Relaxed structures: Zr2CS

Films of Zr2CS with (11-20) faces were cut to different thicknesses. Each has the bulk's composition, and bare surfaces. The in-plane lattice was held at the bulk's, and all atoms relaxed.

The (11-20) surface of Zr2CS (P63/mmc), 5.1 Å film, relaxed in r2SCAN (VASP):
24
Lattice="12.1969 0 0 0 5.9376 0 0 0 16.3878" pbc="T T F"
S 3.049 0.762 6.236
S 9.148 5.175 6.236
Zr 7.297 1.132 6.642
Zr 10.998 1.132 6.642
C 0 2.969 6.619
C 6.098 2.969 6.619
Zr 1.198 4.805 6.642
Zr 4.9 4.805 6.642
C 0 0 8.194
C 6.098 0 8.194
Zr 1.314 1.925 8.194
Zr 4.785 1.925 8.194
S 9.148 2.021 8.194
S 3.049 3.917 8.194
Zr 7.412 4.013 8.194
Zr 10.883 4.013 8.194
Zr 7.297 1.132 9.746
Zr 10.998 1.132 9.746
Zr 1.198 4.805 9.746
Zr 4.9 4.805 9.746
C 0 2.969 9.769
C 6.098 2.969 9.769
S 3.049 0.762 10.152
S 9.148 5.175 10.152

The (11-20) surface of Zr2CS (P63/mmc), 6.8 Å film, relaxed in r2SCAN (VASP):
32
Lattice="12.1969 0 0 0 5.9376 0 0 0 18.0817" pbc="T T F"
S 3.049 0.772 6.255
S 9.148 5.165 6.255
C 0 2.969 6.623
C 6.098 2.969 6.623
Zr 7.316 1.127 6.653
Zr 10.98 1.127 6.653
Zr 1.217 4.811 6.653
Zr 4.881 4.811 6.653
C 0 0 8.157
C 6.098 0 8.157
Zr 1.268 1.942 8.171
Zr 4.83 1.942 8.171
S 9.148 2.021 8.167
S 3.049 3.917 8.167
Zr 7.367 3.996 8.171
Zr 10.929 3.996 8.171
S 3.049 0.948 9.915
Zr 7.367 1.027 9.911
Zr 10.929 1.027 9.911
C 0 2.969 9.925
C 6.098 2.969 9.925
Zr 1.268 4.911 9.911
Zr 4.83 4.911 9.911
S 9.148 4.989 9.915
Zr 1.217 1.842 11.429
Zr 4.881 1.842 11.429
Zr 7.316 4.095 11.429
Zr 10.98 4.095 11.429
C 0 0 11.459
C 6.098 0 11.459
S 9.148 2.197 11.827
S 3.049 3.741 11.827

The (11-20) surface of Zr2CS (P63/mmc), 8.5 Å film, relaxed in r2SCAN (VASP):
40
Lattice="12.1969 0 0 0 5.9376 0 0 0 19.7756" pbc="T T F"
S 3.049 0.8 6.254
S 9.148 5.138 6.254
Zr 7.317 1.115 6.638
Zr 10.979 1.115 6.638
C 0 2.969 6.629
C 6.098 2.969 6.629
Zr 1.218 4.823 6.638
Zr 4.88 4.823 6.638
C 0 0 8.148
C 6.098 0 8.148
Zr 1.279 1.941 8.13
Zr 4.82 1.941 8.13
Zr 7.377 3.996 8.13
Zr 10.918 3.996 8.13
S 9.148 2 8.159
S 3.049 3.937 8.159
S 3.049 0.946 9.888
Zr 7.311 1.02 9.888
Zr 10.985 1.02 9.888
C 0 2.969 9.888
C 6.098 2.969 9.888
Zr 1.212 4.918 9.888
Zr 4.886 4.918 9.888
S 9.148 4.991 9.888
C 0 0 11.627
C 6.098 0 11.627
Zr 1.279 1.941 11.646
Zr 4.82 1.941 11.646
S 9.148 2 11.617
S 3.049 3.937 11.617
Zr 7.377 3.996 11.646
Zr 10.918 3.996 11.646
Zr 7.317 1.115 13.137
Zr 10.979 1.115 13.137
C 0 2.969 13.146
C 6.098 2.969 13.146
Zr 1.218 4.823 13.137
Zr 4.88 4.823 13.137
S 3.049 0.8 13.521
S 9.148 5.138 13.521
